Relaxed structures: GaAl3O6

One point defect at a time was put into GaAl3O6: O vacancy (site 1 of 2); Al vacancy (site 3 of 3); Li interstitial. The perfect cell has 40 atoms. Its lattice was held, and the atoms relaxed.

A neutral O vacancy (site 1 of 2) in GaAl3O6 (R3), 40-atom cell, relaxed in LDA:
39
Lattice="-4.7846 -2.7624 4.3308 4.7846 -2.7624 4.3308 0 5.5247 4.3308" pbc="T T T"
Ga -0.005 0.007 1.817
O -0.765 -1.261 3.327
O 1.471 -0.013 3.291
O -0.754 1.289 3.279
Al -2.449 -1.422 4.05
Al 2.403 -1.397 4.086
Al -0.005 2.783 4.105
Al 0.026 0.015 4.512
O -1.738 -2.561 5.427
O 3.05 -2.643 5.416
O -3.81 -1.277 5.439
O 0.937 -1.311 5.426
O 3.148 -0.155 5.411
O 0.658 1.484 5.427
O -1.432 2.822 5.425
O 0.768 3.981 5.434
Ga -2.2 1.067 5.837
Ga -0.021 -2.763 6.177
Ga 2.396 1.419 6.187
Al -2.444 -1.406 6.83
Al 2.384 -1.36 6.753
Al -0.039 2.761 6.774
O -0.718 -4.044 7.617
O 1.497 -2.727 7.637
O -0.773 -1.453 7.599
O 1.666 0.092 7.624
O -0.892 1.405 7.642
O 3.875 1.407 7.617
O 1.619 2.664 7.623
O -3.134 0.05 7.66
O -3.18 2.663 7.668
Al 0.001 0.016 8.437
Al -2.4 1.389 8.787
Al -0.011 -2.735 8.876
Al 2.388 1.368 8.879
O 0.692 -1.27 9.739
O -1.427 0.086 9.75
O 0.78 1.226 9.765
Al 0.063 -0.028 11.082

A neutral Al vacancy (site 3 of 3) in GaAl3O6 (R3), 40-atom cell, spin-polarized, relaxed in LDA:
{"group": "R3", "cell": {"a": 9.569, "c": 12.992}, "sites": [["Al", "3a", 0, 0, 0.6483], ["Al", "3a", 0, 0, 0.8544], ["Al", "9b", 0.1662, 0.3352, 0.6823], ["Al", "9b", 0.1674, 0.3381, 0.1871], ["Al", "9b", 0.1678, 0.8286, 0.9813], ["Ga", "3a", 0, 0, 0.1641], ["Ga", "9b", 0.1666, 0.8308, 0.4748], ["O", "9b", 0.0007, 0.8323, 0.2445], ["O", "9b", 0.0007, 0.3444, 0.2546], ["O", "9b", 0.0051, 0.6544, 0.7467], ["O", "9b", 0.0092, 0.1536, 0.7501], ["O", "9b", 0.0126, 0.8346, 0.5844], ["O", "9b", 0.013, 0.1849, 0.0847], ["O", "9b", 0.1575, 0.4682, 0.0846], ["O", "9b", 0.1691, 0.6797, 0.5862]]}

A neutral Li interstitial in GaAl3O6 (R3), 40-atom cell, relaxed in LDA:
{"group": "R3", "cell": {"a": 9.569, "c": 12.992}, "sites": [["Al", "3a", 0, 0, 0.3281], ["Al", "3a", 0, 0, 0.6641], ["Al", "3a", 0, 0, 0.8615], ["Al", "9b", 0.002, 0.5024, 0.8531], ["Al", "9b", 0.0026, 0.5014, 0.3493], ["Al", "9b", 0.1664, 0.3355, 0.9817], ["Ga", "3a", 0, 0, 0.1189], ["Ga", "9b", 0.0001, 0.4977, 0.1407], ["Li", "3a", 0, 0, 0.4975], ["O", "9b", 0.0005, 0.8393, 0.2516], ["O", "9b", 0.0057, 0.3484, 0.2523], ["O", "9b", 0.0065, 0.6543, 0.7512], ["O", "9b", 0.0076, 0.8368, 0.5875], ["O", "9b", 0.0106, 0.1541, 0.7551], ["O", "9b", 0.0154, 0.2046, 0.0823], ["O", "9b", 0.1685, 0.6805, 0.5896], ["O", "9b", 0.1694, 0.0175, 0.4151]]}
